Relaxed structures: Bi7Sb

The amount of Ge in Bi7Sb was varied, by putting it in place of one Bi atom (site 2 of 3) in cells of 32, 16 and 8 atoms. In each cell the atoms and the lattice relaxed.

Bi7Sb (R3m), relaxed in LDA (CP2K):
{"group": "R3m", "cell": {"a": 8.919, "c": 11.688}, "sites": [["Bi", "3a", 0, 0, 0.7653], ["Bi", "9b", 0.001, 0.5005, 0.2343], ["Bi", "9b", 0.0052, 0.5026, 0.7664], ["Sb", "3a", 0, 0, 0.2327]]}

Ge substituting for Bi (site 2 of 3) in Bi7Sb (R3m), 3.57% Ge, relaxed in PBE (Quantum ESPRESSO):
{"group": "R3m", "cell": {"a": 18.048, "c": 12.275}, "sites": [["Bi", "9b", 0.0755, 0.1511, 0.6409], ["Bi", "9b", 0.0853, 0.1705, 0.1855], ["Bi", "9b", 0.1636, 0.0818, 0.8542], ["Bi", "9b", 0.1659, 0.083, 0.3184], ["Bi", "9b", 0.1672, 0.3343, 0.8466], ["Bi", "18c", 0.0015, 0.252, 0.9839], ["Bi", "18c", 0.0868, 0.4173, 0.1862], ["Ge", "3a", 0, 0, 0.5064], ["Sb", "3a", 0, 0, 0.9857], ["Sb", "9b", 0.1671, 0.3343, 0.3167]]}

Ge substituting for Bi (site 2 of 3) in Bi7Sb (R3m), 3.57% Ge, relaxed in LDA (CP2K):
{"group": "R3m", "cell": {"a": 17.635, "c": 11.864}, "sites": [["Bi", "9b", 0.0761, 0.1521, 0.6413], ["Bi", "9b", 0.0849, 0.1699, 0.1847], ["Bi", "9b", 0.1641, 0.082, 0.8529], ["Bi", "9b", 0.1655, 0.0828, 0.3195], ["Bi", "9b", 0.1671, 0.3343, 0.8465], ["Bi", "18c", 0.0013, 0.2517, 0.9844], ["Bi", "18c", 0.0863, 0.4171, 0.1852], ["Ge", "3a", 0, 0, 0.5065], ["Sb", "3a", 0, 0, 0.9867], ["Sb", "9b", 0.1671, 0.3342, 0.3181]]}

Ge substituting for Bi (site 2 of 3) in Bi7Sb (R3m), 7.14% Ge, relaxed in PBE (Quantum ESPRESSO):
{"group": "R3m", "cell": {"a": 8.999, "c": 24.081}, "sites": [["Bi", "3a", 0, 0, 0.1303], ["Bi", "9b", 0.0037, 0.5019, 0.8696], ["Bi", "9b", 0.0281, 0.5141, 0.364], ["Bi", "9b", 0.1673, 0.3347, 0.9679], ["Bi", "9b", 0.1679, 0.3358, 0.4677], ["Ge", "3a", 0, 0, 0.6295], ["Sb", "3a", 0, 0, 0.3662], ["Sb", "3a", 0, 0, 0.8663]]}

Ge substituting for Bi (site 2 of 3) in Bi7Sb (R3m), 7.14% Ge, relaxed in LDA (CP2K):
{"group": "R3m", "cell": {"a": 8.79, "c": 23.313}, "sites": [["Bi", "3a", 0, 0, 0.1303], ["Bi", "9b", 0.0021, 0.5011, 0.8699], ["Bi", "9b", 0.0259, 0.5129, 0.3643], ["Bi", "9b", 0.167, 0.334, 0.9674], ["Bi", "9b", 0.1675, 0.3349, 0.4672], ["Ge", "3a", 0, 0, 0.6296], ["Sb", "3a", 0, 0, 0.3668], ["Sb", "3a", 0, 0, 0.8668]]}

Ge substituting for Bi (site 2 of 3) in Bi7Sb (R3m), 14.3% Ge, relaxed in PBE (Quantum ESPRESSO):
{"group": "R3m", "cell": {"a": 8.938, "c": 11.723}, "sites": [["Bi", "9b", 0.169, 0.3381, 0.1059], ["Bi", "9b", 0.1886, 0.3773, 0.5672], ["Ge", "3a", 0, 0, 0.7433], ["Sb", "3a", 0, 0, 0.2373]]}

Ge substituting for Bi (site 2 of 3) in Bi7Sb (R3m), 14.3% Ge, relaxed in PBEsol (GPAW):
{"group": "R3m", "cell": {"a": 8.782, "c": 11.347}, "sites": [["Bi", "9b", 0.1718, 0.3435, 0.1054], ["Bi", "9b", 0.1908, 0.3816, 0.5699], ["Ge", "3a", 0, 0, 0.7347], ["Sb", "3a", 0, 0, 0.2395]]}

Ge substituting for Bi (site 2 of 3) in Bi7Sb (R3m), 14.3% Ge, relaxed in r2SCAN (VASP) (doubtful: it relaxed to a cell whose proportions differ from the given one's by over 8%):
{"group": "R3m", "cell": {"a": 8.76, "c": 12.599}, "sites": [["Bi", "9b", 0.0026, 0.5013, 0.7729], ["Bi", "9b", 0.1794, 0.3589, 0.5604], ["Ge", "3a", 0, 0, 0.7682], ["Sb", "3a", 0, 0, 0.2318]]}

Ge substituting for Bi (site 2 of 3) in Bi7Sb (R3m), 14.3% Ge, relaxed in LDA (CP2K):
{"group": "R3m", "cell": {"a": 8.734, "c": 11.398}, "sites": [["Bi", "9b", 0.169, 0.3381, 0.1043], ["Bi", "9b", 0.1851, 0.3702, 0.5676], ["Ge", "3a", 0, 0, 0.746], ["Sb", "3a", 0, 0, 0.2386]]}
